Relaxed structures: TiSe2

Sheets with different numbers of (0001) layers were taken from layered TiSe2, stacked as in the bulk. Each sheet stands free in vacuum, and its atoms and in-plane lattice relaxed.

TiSe2 (P-3m1), relaxed in PBE+D2 (Quantum ESPRESSO):
{"group": "P-3m1", "cell": {"a": 3.516, "c": 6.145}, "sites": [["Se", "2d", "1/3", "2/3", 0.2525], ["Ti", "1a", 0, 0, 0]]}

A sheet of TiSe2 (P-3m1), 1 layer, relaxed in PBE+D2 (Quantum ESPRESSO):
3
Lattice="3.5133 0 0 -1.7567 3.0426 0 0 0 16.1089" pbc="T T F"
Se 1.757 1.014 6.496
Ti 0 0 8.054
Se 0 2.028 9.613

A sheet of TiSe2 (P-3m1), 2 layers, relaxed in PBE+D2 (Quantum ESPRESSO):
6
Lattice="3.5125 0 0 -1.7563 3.042 0 0 0 21.966" pbc="T T F"
Se 1.756 1.014 6.331
Ti 0 0 7.894
Se 0 2.028 9.445
Se 1.756 1.014 12.521
Ti 0 0 14.072
Se 0 2.028 15.635

A sheet of TiSe2 (P-3m1), 3 layers, relaxed in PBE+D2 (Quantum ESPRESSO):
9
Lattice="3.5125 0 0 -1.7563 3.0419 0 0 0 27.8231" pbc="T T F"
Se 1.756 1.014 6.175
Ti 0 0 7.738
Se 0 2.028 9.288
Se 1.756 1.014 12.357
Ti 0 0 13.912
Se 0 2.028 15.466
Se 1.756 1.014 18.535
Ti 0 0 20.085
Se 0 2.028 21.649

A sheet of TiSe2 (P-3m1), 4 layers, relaxed in PBE+D2 (Quantum ESPRESSO):
12
Lattice="3.5121 0 0 -1.756 3.0416 0 0 0 33.6801" pbc="T T F"
Se 1.756 1.014 6.013
Ti 0 0 7.577
Se 0 2.028 9.127
Se 1.756 1.014 12.198
Ti 0 0 13.753
Se 0 2.028 15.307
Se 1.756 1.014 18.374
Ti 0 0 19.927
Se 0 2.028 21.482
Se 1.756 1.014 24.553
Ti 0 0 26.103
Se 0 2.028 27.667
